Relaxed structures: ScInO3

In ScInO3, one O atom in 24 (site 2 of 2) was replaced by H, F or P. All runs used one cell of 40 atoms, in which the atoms and the lattice relaxed.

ScInO3 (R3), relaxed in r2SCAN:
{"group": "R3", "cell": {"a": 5.452, "c": 15.027}, "sites": [["In", "3a", 0, 0, 0.2956], ["In", "3a", 0, 0, 0.4983], ["O", "9b", 0.0231, 0.3837, 0.2621], ["O", "9b", 0.0337, 0.6824, 0.0727], ["Sc", "3a", 0, 0, 0.0019], ["Sc", "3a", 0, 0, 0.6995]]}

ScInO3 (R3), relaxed in HSE12s:
{"group": "R3", "cell": {"a": 5.42, "c": 14.974}, "sites": [["In", "3a", 0, 0, 0.2966], ["In", "3a", 0, 0, 0.4983], ["O", "9b", 0.0243, 0.3831, 0.2625], ["O", "9b", 0.0348, 0.6823, 0.0724], ["Sc", "3a", 0, 0, 0.0019], ["Sc", "3a", 0, 0, 0.6984]]}

H substituting for O (site 2 of 2) in ScInO3 (R3), 1 in 24, spin-polarized, relaxed in r2SCAN:
40
Lattice="5.4865 -3.1436 4.975 0.0049 6.3055 4.9813 -5.4832 -3.1476 4.9697" pbc="T T T"
Sc -0.003 0.012 0.037
O -1.109 -1.692 3.895
O 2.047 -0.063 3.939
O -0.923 1.813 3.925
In 0.017 -0.005 4.391
Sc 0.028 -3.154 5.007
Sc -2.679 1.536 5.093
Sc 2.729 1.567 5.069
Sc -2.736 -1.594 5.402
Sc 2.753 -1.582 5.487
Sc 0.004 3.181 5.485
O -1.827 -3.304 6.042
O -4.673 -1.464 6.047
O 3.684 -3.286 6.055
O 0.775 -1.485 6.1
O -1.716 0.06 6.084
O 3.821 0.071 6.096
O 0.873 1.405 6.095
O -1.944 3.189 6.08
O 1.076 4.83 6.087
In -5.439 -0.006 7.442
In -2.744 -4.661 7.451
In -0.059 -0.022 7.455
H 1.444 -0.229 8.833
O -1.105 -4.827 8.883
O 2.057 -3.217 8.853
O -0.955 -1.338 8.924
O -3.822 -0.142 8.908
O -0.705 1.448 8.911
O 4.933 1.488 8.903
O -3.646 3.414 8.866
O 1.798 3.502 8.925
In 2.777 1.59 9.069
In 0.026 -3.133 9.372
In -2.757 1.592 9.384
Sc -0.073 0.015 10.506
O 0.936 -1.688 11.007
O 1.04 1.622 11.013
O -1.983 0.087 11.104
In 2.752 1.595 12.338

H substituting for O (site 2 of 2) in ScInO3 (R3), 1 in 24, spin-polarized, relaxed in PBEsol:
40
Lattice="5.4739 -3.134 4.9796 0.0025 6.2842 4.9873 -5.4664 -3.1328 4.9731" pbc="T T T"
Sc -0.007 0.011 0.036
O -1.112 -1.691 3.904
O 2.055 -0.066 3.943
O -0.926 1.815 3.935
In 0.021 -0.005 4.39
Sc 0.028 -3.141 5.011
Sc -2.666 1.528 5.105
Sc 2.721 1.559 5.078
Sc -2.728 -1.589 5.406
Sc 2.746 -1.579 5.485
Sc 0.006 3.169 5.486
O -1.818 -3.289 6.047
O -4.659 -1.459 6.049
O 3.68 -3.272 6.059
O 0.778 -1.485 6.101
O -1.719 0.059 6.096
O 3.798 0.072 6.107
O 0.877 1.405 6.102
O -1.933 3.173 6.091
O 1.064 4.814 6.092
In -5.426 -0.001 7.441
In -2.736 -4.65 7.453
In -0.057 -0.02 7.458
H 1.471 -0.177 8.813
O -1.105 -4.815 8.895
O 2.067 -3.201 8.864
O -0.952 -1.325 8.939
O -3.814 -0.148 8.917
O -0.698 1.448 8.925
O 4.925 1.478 8.91
O -3.646 3.416 8.878
O 1.785 3.484 8.932
In 2.766 1.57 9.113
In 0.032 -3.122 9.378
In -2.753 1.591 9.39
Sc -0.079 0.02 10.509
O 0.939 -1.669 11.006
O 1.03 1.619 11.024
O -1.976 0.079 11.116
In 2.744 1.592 12.351

H substituting for O (site 2 of 2) in ScInO3 (R3), 1 in 24, spin-polarized, relaxed in HSE06:
40
Lattice="5.4779 -3.1404 4.9863 0.0069 6.2943 4.9874 -5.4718 -3.1451 4.9775" pbc="T T T"
Sc -0.003 0.011 0.039
O -1.105 -1.687 3.907
O -0.917 1.809 3.936
O 2.045 -0.065 3.951
In 0.019 -0.006 4.407
Sc 0.028 -3.15 5.018
Sc -2.673 1.531 5.104
Sc 2.726 1.565 5.077
Sc -2.73 -1.594 5.396
Sc 2.75 -1.579 5.487
Sc 0.006 3.172 5.483
O -1.825 -3.304 6.047
O 3.676 -3.282 6.064
O -4.666 -1.462 6.052
O 0.775 -1.478 6.103
O -1.709 0.055 6.089
O 3.818 0.071 6.107
O 0.872 1.399 6.104
O -1.937 3.179 6.088
O 1.08 4.817 6.091
In -2.737 -4.652 7.464
In -5.426 -0.011 7.452
In -0.062 -0.025 7.466
H 1.441 -0.242 8.85
O -1.101 -4.82 8.906
O 2.057 -3.221 8.878
O -0.945 -1.341 8.947
O -3.814 -0.142 8.93
O -0.699 1.439 8.931
O 4.925 1.479 8.922
O -3.633 3.405 8.883
O 1.8 3.498 8.941
In 2.778 1.594 9.087
In 0.03 -3.132 9.4
In -2.748 1.585 9.41
Sc -0.067 0.012 10.513
O 0.933 -1.693 11.022
O 1.038 1.616 11.03
O -1.975 0.087 11.12
In 2.75 1.587 12.353

F substituting for O (site 2 of 2) in ScInO3 (R3), 1 in 24, relaxed in r2SCAN:
40
Lattice="5.5157 -3.1688 5.0281 0.0263 6.3152 4.9862 -5.4555 -3.1643 4.9666" pbc="T T T"
Sc 0.006 0.013 0.041
O -1.089 -1.708 3.897
O -0.897 1.8 3.934
O 2.096 -0.062 3.963
In 0.052 -0.02 4.371
Sc 0.046 -3.165 5.023
Sc -2.664 1.526 5.093
Sc 2.757 1.573 5.101
Sc -2.724 -1.614 5.406
Sc 2.768 -1.575 5.525
Sc 0.032 3.178 5.498
O -1.8 -3.325 6.049
O 3.685 -3.314 6.082
O -4.658 -1.499 6.062
O 0.786 -1.49 6.12
O -1.728 0.036 6.088
O 3.849 0.067 6.131
O 0.894 1.397 6.108
O -1.926 3.191 6.076
O 1.099 4.834 6.108
In -5.408 -0.022 7.447
In -0.093 -0.02 7.43
In -2.692 -4.685 7.467
O -1.053 -4.868 8.923
O 2.102 -3.284 8.919
F 1.624 -0.346 8.896
O -3.773 -0.164 8.928
O -0.634 1.416 8.936
O -3.602 3.394 8.873
O -0.87 -1.336 8.961
O 4.976 1.455 8.969
O 1.826 3.533 8.95
In 2.854 1.668 9.214
In 0.066 -3.162 9.424
In -2.701 1.572 9.4
Sc 0.002 -0.015 10.541
O 1.112 1.613 11.03
O 0.976 -1.738 11.085
O -1.913 0.073 11.128
In 2.806 1.564 12.405

F substituting for O (site 2 of 2) in ScInO3 (R3), 1 in 24, relaxed in PBEsol:
40
Lattice="5.5007 -3.1572 5.0394 0.028 6.2934 4.9962 -5.4367 -3.1526 4.9734" pbc="T T T"
Sc 0.007 0.013 0.046
O -1.087 -1.71 3.913
O -0.903 1.803 3.945
O 2.105 -0.066 3.969
In 0.057 -0.015 4.362
Sc 0.047 -3.148 5.033
Sc -2.658 1.516 5.106
Sc 2.751 1.567 5.11
Sc -2.716 -1.61 5.426
Sc 2.761 -1.567 5.524
Sc 0.037 3.165 5.496
O -1.786 -3.313 6.059
O 3.679 -3.29 6.106
O -4.643 -1.5 6.075
O 0.79 -1.489 6.125
O -1.735 0.038 6.109
O 3.829 0.069 6.139
O 0.899 1.396 6.11
O -1.922 3.194 6.071
O 1.088 4.812 6.117
In -0.088 -0.016 7.431
In -2.68 -4.682 7.471
In -5.397 -0.015 7.451
O -1.05 -4.864 8.944
O 2.105 -3.269 8.949
F 1.65 -0.326 8.902
O -3.766 -0.17 8.944
O -3.595 3.391 8.898
O -0.863 -1.319 8.976
O -0.614 1.415 8.951
O 4.954 1.454 8.99
O 1.827 3.504 8.967
In 2.848 1.653 9.312
In 0.065 -3.152 9.437
In -2.686 1.566 9.407
Sc 0.005 -0.013 10.544
O 1.118 1.609 11.045
O 0.977 -1.719 11.1
O -1.898 0.063 11.141
In 2.802 1.563 12.445

P substituting for O (site 2 of 2) in ScInO3 (R3), 1 in 24, spin-polarized, relaxed in r2SCAN (doubtful: the result may have an error that comes from the set-up or the analysis):
40
Lattice="5.6265 -3.2196 5.1779 0.0612 6.3047 5.0279 -5.4003 -3.1601 4.9713" pbc="T T T"
Sc -0.013 0.031 0.071
In 0.043 3.157 2.538
O -1.057 -1.734 3.923
O 2.188 -0.108 4.043
O -0.776 1.768 4.027
In 0.123 -0.063 4.421
Sc -2.563 1.502 5.243
Sc 2.796 1.568 5.152
Sc -2.678 -1.637 5.482
Sc 2.815 -1.596 5.643
Sc 0.095 3.176 5.558
O 0.772 -1.524 6.017
O -1.734 -3.356 6.115
O -4.633 -1.495 6.135
O 0.946 1.424 6.098
O 3.724 -3.378 6.214
O -1.661 -0.024 6.205
O -1.843 3.167 6.226
O 1.156 4.831 6.207
O 3.932 0.047 6.268
In -0.021 -0.005 7.497
In -2.563 -4.724 7.565
P 2.25 -0.373 8.381
O -3.653 -0.136 8.971
O -3.553 3.38 8.975
O -0.905 -4.892 9.089
O -0.735 -1.38 9.102
O -0.593 1.397 9.058
O 1.997 3.424 9.069
O 2.255 -3.41 9.178
O 5.085 1.414 9.195
In -2.628 1.585 9.534
In 0.22 -3.186 9.614
In 2.974 1.626 9.56
Sc 0.161 3.115 10.059
Sc 0.086 -0.041 10.644
O 1.112 -1.745 11.223
O 1.251 1.557 11.168
O -1.801 0.024 11.265
In 2.946 1.493 12.66

P substituting for O (site 2 of 2) in ScInO3 (R3), 1 in 24, spin-polarized, relaxed in PBEsol (doubtful: the result may have an error that comes from the set-up or the analysis):
40
Lattice="5.6029 -3.2107 5.17 0.0574 6.2884 5.0248 -5.3828 -3.1503 4.97" pbc="T T T"
Sc -0.02 0.033 0.071
In 0.04 3.151 2.535
O -1.061 -1.736 3.922
O 2.186 -0.108 4.047
O -0.781 1.773 4.034
In 0.117 -0.063 4.422
Sc -2.556 1.504 5.249
Sc 2.779 1.568 5.152
Sc -2.669 -1.631 5.475
Sc 2.798 -1.597 5.638
Sc 0.09 3.177 5.556
O 0.768 -1.528 6.017
O -1.727 -3.34 6.108
O -4.619 -1.488 6.13
O 0.944 1.433 6.097
O 3.707 -3.368 6.202
O -1.66 -0.022 6.201
O -1.839 3.155 6.222
O 1.14 4.828 6.204
O 3.89 0.05 6.285
In -0.012 -0.002 7.496
In -2.557 -4.709 7.557
P 2.268 -0.412 8.332
O -3.65 -0.144 8.97
O -3.555 3.382 8.969
O -0.913 -4.876 9.092
O -0.744 -1.375 9.103
O -0.592 1.395 9.054
O 1.981 3.417 9.059
O 2.257 -3.388 9.168
O 5.071 1.411 9.189
In -2.629 1.586 9.526
In 2.948 1.603 9.531
In 0.221 -3.175 9.606
Sc 0.156 3.106 10.049
Sc 0.081 -0.04 10.626
O 1.104 -1.733 11.212
O 1.237 1.557 11.151
O -1.795 0.021 11.258
In 2.926 1.495 12.641

P substituting for O (site 2 of 2) in ScInO3 (R3), 1 in 24, spin-polarized, relaxed in HSE12s (doubtful: the result may have an error that comes from the set-up or the analysis):
40
Lattice="5.5976 -3.2061 5.1618 0.0588 6.2708 5.0098 -5.3679 -3.1419 4.954" pbc="T T T"
Sc -0.009 0.031 0.069
In 0.039 3.138 2.525
O -1.049 -1.716 3.92
O 2.176 -0.115 4.032
O -0.768 1.756 4.013
In 0.128 -0.062 4.425
Sc 2.786 1.553 5.141
Sc -2.549 1.492 5.214
Sc -2.66 -1.628 5.448
Sc 0.094 3.156 5.519
Sc 2.807 -1.591 5.603
O 0.776 -1.513 6.001
O -1.728 -3.343 6.09
O -4.61 -1.476 6.106
O 0.93 1.404 6.066
O 3.704 -3.369 6.193
O -1.649 -0.022 6.178
O 3.91 0.041 6.247
O -1.834 3.161 6.194
O 1.153 4.803 6.176
In -2.55 -4.699 7.537
In -0.033 -0.005 7.472
P 2.222 -0.354 8.369
O -3.638 -0.135 8.948
O -0.595 1.383 9.035
O -3.518 3.354 8.95
O 1.998 3.405 9.042
O -0.896 -4.863 9.062
O 2.242 -3.399 9.147
O -0.723 -1.372 9.083
O 5.057 1.399 9.163
In -2.613 1.568 9.515
In 2.967 1.623 9.547
In 0.221 -3.17 9.595
Sc 0.16 3.097 10.028
Sc 0.089 -0.042 10.603
O 1.256 1.547 11.127
O 1.104 -1.746 11.179
O -1.794 0.036 11.217
In 2.938 1.477 12.619
